Relaxed structures: LaIr2

A uniaxial stress strained LaIr2 along [110]. Positive strain is tensile. The atoms and the rest of the lattice relaxed, so that the only stress is the imposed one.

LaIr2 (Fd-3m), -1.2% uniaxial strain along [110], relaxed in PBE (GPAW):
{"group": "Imma", "cell": {"a": 5.404, "b": 5.48, "c": 7.783}, "sites": [["Ir", "4b", 0, 0, 0.5], ["Ir", "4c", 0.25, 0.25, 0.25], ["La", "4e", 0, 0.25, 0.8755]]}

LaIr2 (Fd-3m), -1.2% uniaxial strain along [110], relaxed in PBEsol (VASP):
{"group": "Imma", "cell": {"a": 5.338, "b": 5.413, "c": 7.688}, "sites": [["Ir", "4b", 0, 0, 0.5], ["Ir", "4c", 0.25, 0.25, 0.25], ["La", "4e", 0, 0.25, 0.8753]]}

LaIr2 (Fd-3m), +1.2% uniaxial strain along [110], relaxed in PBE (GPAW):
{"group": "Imma", "cell": {"a": 5.461, "b": 5.536, "c": 7.69}, "sites": [["Ir", "4b", 0, 0, 0.5], ["Ir", "4c", 0.25, 0.25, 0.25], ["La", "4e", 0, 0.25, 0.8755]]}

LaIr2 (Fd-3m), +1.2% uniaxial strain along [110], relaxed in PBEsol (VASP):
{"group": "Imma", "cell": {"a": 5.394, "b": 5.467, "c": 7.594}, "sites": [["Ir", "4b", 0, 0, 0.5], ["Ir", "4c", 0.25, 0.25, 0.25], ["La", "4e", 0, 0.25, 0.8754]]}

LaIr2 (Fd-3m), +2.4% uniaxial strain along [110], relaxed in PBE (GPAW):
{"group": "Imma", "cell": {"a": 5.453, "b": 5.601, "c": 7.646}, "sites": [["Ir", "4b", 0, 0, 0.5], ["Ir", "4c", 0.25, 0.25, 0.25], ["La", "4e", 0, 0.25, 0.8761]]}

LaIr2 (Fd-3m), +2.4% uniaxial strain along [110], relaxed in PBEsol (VASP):
{"group": "Imma", "cell": {"a": 5.386, "b": 5.532, "c": 7.549}, "sites": [["Ir", "4b", 0, 0, 0.5], ["Ir", "4c", 0.25, 0.25, 0.25], ["La", "4e", 0, 0.25, 0.8759]]}

LaIr2 (Fd-3m), +2.4% uniaxial strain along [110], other dimensions held, relaxed in PBE (GPAW):
{"group": "Imma", "cell": {"a": 5.47, "b": 5.601, "c": 7.736}, "sites": [["Ir", "4b", 0, 0, 0.5], ["Ir", "4c", 0.25, 0.25, 0.25], ["La", "4e", 0, 0.25, 0.8761]]}

LaIr2 (Fd-3m), +2.4% uniaxial strain along [110], other dimensions held, relaxed in PBEsol (VASP):
{"group": "Imma", "cell": {"a": 5.402, "b": 5.532, "c": 7.64}, "sites": [["Ir", "4b", 0, 0, 0.5], ["Ir", "4c", 0.25, 0.25, 0.25], ["La", "4e", 0, 0.25, 0.8759]]}
